Relaxed structures: Ba2SiO4

In Ba2SiO4, one Si atom in 4 was replaced by Ga or Sn. All runs used one cell of 28 atoms, in which the atoms and the lattice relaxed.

Sn substituting for Si in Ba2SiO4 (Pnma), 1 in 4, relaxed in PBEsol:
28
Lattice="0.0015 -5.8876 -0.093 -7.5437 0.0017 0.0077 0.0107 -0.1652 -10.3587" pbc="T T T"
O -4.031 -4.918 -9.771
Ba -6.399 -4.654 -9.703
O -6.097 -1.894 -9.717
Sn -2.148 -4.569 -9.545
O -1.244 -0.354 -9.013
Ba -3.834 -1.507 -8.29
O -1.822 -3.22 -8.202
Ba -7.525 -1.674 -7.157
O -5.401 -5.832 -6.89
O -5.166 -3.119 -6.652
Si -5.842 -4.495 -6.044
O -7.47 -4.346 -5.966
Ba -2.577 -4.388 -5.908
O -2.343 -1.222 -5.852
O -5.183 -4.658 -4.516
O -0.077 -1.576 -4.346
Ba -5.034 -1.498 -4.335
Si -1.711 -1.436 -4.342
O -2.378 -2.818 -3.729
O -2.155 -0.142 -3.418
Ba -7.533 -4.345 -3.241
Ba -3.82 -4.439 -2.142
O -5.931 -2.829 -1.788
O -6.021 -0.162 -1.526
Ba -1.187 -1.412 -1.053
O -1.287 -4.028 -0.915
Si -5.421 -1.559 -0.861
O -3.779 -1.577 -0.789
